Relaxed structures: ZnIn2S4

In ZnIn2S4, one S atom in 24 (site 1 of 4) was replaced by Cl, As or Br. All runs used one cell of 42 atoms, in which the atoms and the lattice relaxed.

ZnIn2S4 (P-3m1), relaxed in r2SCAN+D3(BJ) (our DFT code):
{"group": "P-3m1", "cell": {"a": 3.881, "c": 24.782}, "sites": [["In", "2c", 0, 0, 0.2314], ["In", "2d", "1/3", "2/3", 0.3928], ["S", "2d", "1/3", "2/3", 0.0615], ["S", "2d", "1/3", "2/3", 0.2967], ["S", "2d", "1/3", "2/3", 0.5617], ["S", "2d", "1/3", "2/3", 0.8165], ["Zn", "2d", "1/3", "2/3", 0.9579]]}

ZnIn2S4 (P-3m1), relaxed in rVV10 (our DFT code):
{"group": "P-3m1", "cell": {"a": 3.952, "c": 24.83}, "sites": [["In", "2c", 0, 0, 0.2309], ["In", "2d", "1/3", "2/3", 0.6057], ["S", "2d", "1/3", "2/3", 0.1818], ["S", "2d", "1/3", "2/3", 0.4405], ["S", "2d", "1/3", "2/3", 0.7034], ["S", "2d", "1/3", "2/3", 0.9374], ["Zn", "2d", "1/3", "2/3", 0.0453]]}

ZnIn2S4 (P-3m1), relaxed in optPBE-vdW (VASP):
{"group": "P-3m1", "cell": {"a": 3.948, "c": 25.337}, "sites": [["In", "2c", 0, 0, 0.2328], ["In", "2d", "1/3", "2/3", 0.607], ["S", "2d", "1/3", "2/3", 0.185], ["S", "2d", "1/3", "2/3", 0.4384], ["S", "2d", "1/3", "2/3", 0.7026], ["S", "2d", "1/3", "2/3", 0.9383], ["Zn", "2d", "1/3", "2/3", 0.0423]]}

Cl substituting for S (site 1 of 4) in ZnIn2S4 (P-3m1), 1 in 24, relaxed in r2SCAN+D3(BJ) (our DFT code):
{"group": "P31m", "cell": {"a": 6.757, "c": 24.702}, "sites": [["Cl", "1a", 0, 0, 0.1831], ["In", "1a", 0, 0, 0.6074], ["In", "2b", "1/3", "2/3", 0.6075], ["In", "3c", 0, 0.3317, 0.3945], ["In", "3c", 0, 0.6434, 0.2351], ["In", "3c", 0, 0.6667, 0.7689], ["S", "1a", 0, 0, 0.4388], ["S", "1a", 0, 0, 0.7043], ["S", "1a", 0, 0, 0.9379], ["S", "2b", "1/3", "2/3", 0.1819], ["S", "2b", "1/3", "2/3", 0.4374], ["S", "2b", "1/3", "2/3", 0.7044], ["S", "2b", "1/3", "2/3", 0.9384], ["S", "3c", 0, 0.3141, 0.2959], ["S", "3c", 0, 0.3327, 0.0606], ["S", "3c", 0, 0.3334, 0.8172], ["S", "3c", 0, 0.3336, 0.5627], ["Zn", "1a", 0, 0, 0.0397], ["Zn", "2b", "1/3", "2/3", 0.0407], ["Zn", "3c", 0, 0.3333, 0.9545]]}

Cl substituting for S (site 1 of 4) in ZnIn2S4 (P-3m1), 1 in 24, relaxed in rVV10 (our DFT code):
{"group": "P31m", "cell": {"a": 6.877, "c": 24.793}, "sites": [["Cl", "1a", 0, 0, 0.1813], ["In", "1a", 0, 0, 0.6063], ["In", "2b", "1/3", "2/3", 0.6064], ["In", "3c", 0, 0.3317, 0.3957], ["In", "3c", 0, 0.6429, 0.2343], ["In", "3c", 0, 0.6667, 0.7696], ["S", "1a", 0, 0, 0.4409], ["S", "1a", 0, 0, 0.7046], ["S", "1a", 0, 0, 0.9374], ["S", "2b", "1/3", "2/3", 0.18], ["S", "2b", "1/3", "2/3", 0.4396], ["S", "2b", "1/3", "2/3", 0.7047], ["S", "2b", "1/3", "2/3", 0.9377], ["S", "3c", 0, 0.3141, 0.2958], ["S", "3c", 0, 0.3329, 0.062], ["S", "3c", 0, 0.3334, 0.8189], ["S", "3c", 0, 0.3337, 0.561], ["Zn", "1a", 0, 0, 0.0428], ["Zn", "2b", "1/3", "2/3", 0.0436], ["Zn", "3c", 0, 0.3334, 0.9502]]}

Cl substituting for S (site 1 of 4) in ZnIn2S4 (P-3m1), 1 in 24, relaxed in optPBE-vdW (VASP):
{"group": "P31m", "cell": {"a": 6.872, "c": 25.276}, "sites": [["Cl", "1a", 0, 0, 0.184], ["In", "1a", 0, 0, 0.6072], ["In", "2b", "1/3", "2/3", 0.6073], ["In", "3c", 0, 0.3318, 0.3945], ["In", "3c", 0, 0.6421, 0.2363], ["In", "3c", 0, 0.6667, 0.7675], ["S", "1a", 0, 0, 0.4388], ["S", "1a", 0, 0, 0.7035], ["S", "1a", 0, 0, 0.938], ["S", "2b", "1/3", "2/3", 0.183], ["S", "2b", "1/3", "2/3", 0.4376], ["S", "2b", "1/3", "2/3", 0.7035], ["S", "2b", "1/3", "2/3", 0.9382], ["S", "3c", 0, 0.3136, 0.2965], ["S", "3c", 0, 0.3331, 0.061], ["S", "3c", 0, 0.3334, 0.8156], ["S", "3c", 0, 0.3336, 0.5626], ["Zn", "1a", 0, 0, 0.0404], ["Zn", "2b", "1/3", "2/3", 0.0408], ["Zn", "3c", 0, 0.3333, 0.9551]]}

As substituting for S (site 1 of 4) in ZnIn2S4 (P-3m1), 1 in 24, spin-polarized, relaxed in r2SCAN+D3(BJ) (our DFT code):
{"group": "P31m", "cell": {"a": 6.73, "c": 24.652}, "sites": [["As", "1a", 0, 0, 0.1706], ["In", "1a", 0, 0, 0.6055], ["In", "2b", "1/3", "2/3", 0.6054], ["In", "3c", 0, 0.3383, 0.3906], ["In", "3c", 0, 0.6661, 0.7678], ["In", "3c", 0, 0.6781, 0.2287], ["S", "1a", 0, 0, 0.4335], ["S", "1a", 0, 0, 0.702], ["S", "1a", 0, 0, 0.9469], ["S", "2b", "1/3", "2/3", 0.1807], ["S", "2b", "1/3", "2/3", 0.4374], ["S", "2b", "1/3", "2/3", 0.7021], ["S", "2b", "1/3", "2/3", 0.9305], ["S", "3c", 0, 0.3322, 0.8158], ["S", "3c", 0, 0.3332, 0.5598], ["S", "3c", 0, 0.3438, 0.2938], ["S", "3c", 0, 0.3469, 0.0561], ["Zn", "1a", 0, 0, 0.0486], ["Zn", "2b", "1/3", "2/3", 0.085], ["Zn", "3c", 0, 0.3487, 0.9577]]}

As substituting for S (site 1 of 4) in ZnIn2S4 (P-3m1), 1 in 24, spin-polarized, relaxed in rVV10 (our DFT code):
{"group": "P31m", "cell": {"a": 6.855, "c": 24.807}, "sites": [["As", "1a", 0, 0, 0.1707], ["In", "1a", 0, 0, 0.6044], ["In", "2b", "1/3", "2/3", 0.6044], ["In", "3c", 0, 0.3386, 0.3933], ["In", "3c", 0, 0.666, 0.7681], ["In", "3c", 0, 0.6769, 0.23], ["S", "1a", 0, 0, 0.4366], ["S", "1a", 0, 0, 0.7021], ["S", "1a", 0, 0, 0.9452], ["S", "2b", "1/3", "2/3", 0.1808], ["S", "2b", "1/3", "2/3", 0.4406], ["S", "2b", "1/3", "2/3", 0.7023], ["S", "2b", "1/3", "2/3", 0.9272], ["S", "3c", 0, 0.3318, 0.8171], ["S", "3c", 0, 0.3333, 0.5583], ["S", "3c", 0, 0.3431, 0.2952], ["S", "3c", 0, 0.3466, 0.0549], ["Zn", "1a", 0, 0, 0.0475], ["Zn", "2b", "1/3", "2/3", 0.0844], ["Zn", "3c", 0, 0.3494, 0.9546]]}

As substituting for S (site 1 of 4) in ZnIn2S4 (P-3m1), 1 in 24, spin-polarized, relaxed in optPBE-vdW (VASP):
{"group": "P31m", "cell": {"a": 6.852, "c": 25.179}, "sites": [["As", "1a", 0, 0, 0.1719], ["In", "1a", 0, 0, 0.6054], ["In", "2b", "1/3", "2/3", 0.6054], ["In", "3c", 0, 0.3389, 0.3907], ["In", "3c", 0, 0.6661, 0.7666], ["In", "3c", 0, 0.677, 0.2298], ["S", "1a", 0, 0, 0.4332], ["S", "1a", 0, 0, 0.7015], ["S", "1a", 0, 0, 0.9475], ["S", "2b", "1/3", "2/3", 0.1814], ["S", "2b", "1/3", "2/3", 0.4375], ["S", "2b", "1/3", "2/3", 0.7017], ["S", "2b", "1/3", "2/3", 0.9296], ["S", "3c", 0, 0.3321, 0.8146], ["S", "3c", 0, 0.3333, 0.5599], ["S", "3c", 0, 0.3438, 0.2942], ["S", "3c", 0, 0.3463, 0.0566], ["Zn", "1a", 0, 0, 0.047], ["Zn", "2b", "1/3", "2/3", 0.0859], ["Zn", "3c", 0, 0.3511, 0.9577]]}

Br substituting for S (site 1 of 4) in ZnIn2S4 (P-3m1), 1 in 24, relaxed in r2SCAN+D3(BJ) (our DFT code):
{"group": "P31m", "cell": {"a": 6.765, "c": 24.806}, "sites": [["Br", "1a", 0, 0, 0.1786], ["In", "1a", 0, 0, 0.6077], ["In", "2b", "1/3", "2/3", 0.6078], ["In", "3c", 0, 0.3315, 0.3961], ["In", "3c", 0, 0.6399, 0.2375], ["In", "3c", 0, 0.6667, 0.7685], ["S", "1a", 0, 0, 0.4401], ["S", "1a", 0, 0, 0.7043], ["S", "1a", 0, 0, 0.9365], ["S", "2b", "1/3", "2/3", 0.1842], ["S", "2b", "1/3", "2/3", 0.4386], ["S", "2b", "1/3", "2/3", 0.7044], ["S", "2b", "1/3", "2/3", 0.937], ["S", "3c", 0, 0.3128, 0.2979], ["S", "3c", 0, 0.3329, 0.0585], ["S", "3c", 0, 0.3334, 0.8166], ["S", "3c", 0, 0.3336, 0.5634], ["Zn", "1a", 0, 0, 0.0373], ["Zn", "2b", "1/3", "2/3", 0.039], ["Zn", "3c", 0, 0.3336, 0.9528]]}

Br substituting for S (site 1 of 4) in ZnIn2S4 (P-3m1), 1 in 24, relaxed in rVV10 (our DFT code):
{"group": "P31m", "cell": {"a": 6.886, "c": 24.898}, "sites": [["Br", "1a", 0, 0, 0.177], ["In", "1a", 0, 0, 0.6067], ["In", "2b", "1/3", "2/3", 0.6068], ["In", "3c", 0, 0.3317, 0.3973], ["In", "3c", 0, 0.6391, 0.2367], ["In", "3c", 0, 0.6667, 0.7692], ["S", "1a", 0, 0, 0.4421], ["S", "1a", 0, 0, 0.7047], ["S", "1a", 0, 0, 0.9361], ["S", "2b", "1/3", "2/3", 0.1823], ["S", "2b", "1/3", "2/3", 0.4408], ["S", "2b", "1/3", "2/3", 0.7047], ["S", "2b", "1/3", "2/3", 0.9363], ["S", "3c", 0, 0.3126, 0.2978], ["S", "3c", 0, 0.3329, 0.0599], ["S", "3c", 0, 0.3333, 0.8183], ["S", "3c", 0, 0.3337, 0.5618], ["Zn", "1a", 0, 0, 0.0396], ["Zn", "2b", "1/3", "2/3", 0.0422], ["Zn", "3c", 0, 0.334, 0.9482]]}

Br substituting for S (site 1 of 4) in ZnIn2S4 (P-3m1), 1 in 24, relaxed in optPBE-vdW (VASP):
{"group": "P31m", "cell": {"a": 6.881, "c": 25.402}, "sites": [["Br", "1a", 0, 0, 0.1796], ["In", "1a", 0, 0, 0.6078], ["In", "2b", "1/3", "2/3", 0.6079], ["In", "3c", 0, 0.3316, 0.3959], ["In", "3c", 0, 0.6385, 0.2386], ["In", "3c", 0, 0.6667, 0.7672], ["S", "1a", 0, 0, 0.4399], ["S", "1a", 0, 0, 0.7036], ["S", "1a", 0, 0, 0.9367], ["S", "2b", "1/3", "2/3", 0.1854], ["S", "2b", "1/3", "2/3", 0.4385], ["S", "2b", "1/3", "2/3", 0.7037], ["S", "2b", "1/3", "2/3", 0.9368], ["S", "3c", 0, 0.3122, 0.2984], ["S", "3c", 0, 0.3331, 0.0588], ["S", "3c", 0, 0.3333, 0.815], ["S", "3c", 0, 0.3336, 0.5635], ["Zn", "1a", 0, 0, 0.0376], ["Zn", "2b", "1/3", "2/3", 0.0391], ["Zn", "3c", 0, 0.3338, 0.9532]]}
